Crystal record: Ag2CuSbS4 (I-4)

Ag2CuSbS4 was derived from Ag2CuAsS4 (I-4) by replacing As by Sb.

r2SCAN: meta-GGA DFT (our DFT code), gave the structure
HSE06: hybrid DFT (our DFT code), relaxed for itself

Computing times, on virtual CPUs of a shared AMD EPYC server
Method | k-points | One run
r2SCAN (our DFT code) | 7×7×7 | 85 s on 1 CPU
rSCAN (VASP) | 7×7×7 | not given
TASK (VASP) | 7×7×7 | not given
HSE06 (our DFT code) | 3×3×3 | 60 s on 1 CPU
HSE12 (VASP) | 3×3×3 | not given
One run is the wall time to compute the 8-atom cell from scratch, at fixed geometry with those k-points, plus any analysis of its bands, orbitals and charges, which differs between methods. Semilocal runs correct the energies, forces and stresses of HSE06 (our DFT code) and HSE12 (VASP) for a coarse k-mesh, and a single run's time leaves them out.

Spin-orbit coupling is left out of the properties listed below, though the crystal holds Sb. The formation energy's elemental references include the S8 molecule. For the thermal conductivity, force constants were fitted to randomly displaced supercells, with k-meshes of their own, for the phonons' Boltzmann equation with three-phonon, four-phonon and isotope scattering. The crystal is perfect, ordered and at its 0 K volume, and conduction and scattering by electrons are left out. With r2SCAN or PBEsol, half of about 90 measured crystals came within a fifth and nine in ten within a factor of 2, not counting the softest and most anharmonic, for which no value is given. Heat that tunnels between modes is added, by Wigner's formula. Where a gap was too narrow for Born charges, long-range dipole forces are left out, which in tests changed a value by up to about 10%. A random alloy can conduct several times less than an ordered one, and tens of times less if its masses differ widely. A learned potential lacks long-range dipole forces, and is typically 10 to 25% from DFT. The HSE06 k-mesh is coarse, which can put its gap about 0.05 eV off.

Tetragonal, I-4 (No. 82), with a = 5.762 Å, c = 10.815 Å
S 8g (0.218, 0.243, 0.3805)
Cu 2b (0, 0, 1/2)
Sb 2c (0, 1/2, 1/4)
Ag 2a (0, 0, 0), 2d (1/2, 0, 1/4)

At 0 K, r2SCAN finds no imaginary vibration at the zone centre.

Property | r2SCAN | HSE06
Band gap (eV) | 0.19 | 1.10
Formation energy (eV/atom) | −0.244 | −0.242
Volume per atom (Å³) | 22.44 | 22.80
Mean lattice thermal conductivity at 300 K (W/(m K)) | 0.684 | n/a

The r2SCAN gap is so narrow that the bands may be crossed or inverted. The hybrid HSE12 in the program VASP disagrees on the band gap, giving 1.56 eV. The machine-learned potential PET-OMAD-S disagrees on the mean lattice thermal conductivity at 300 K, giving 0.947 W/(m K).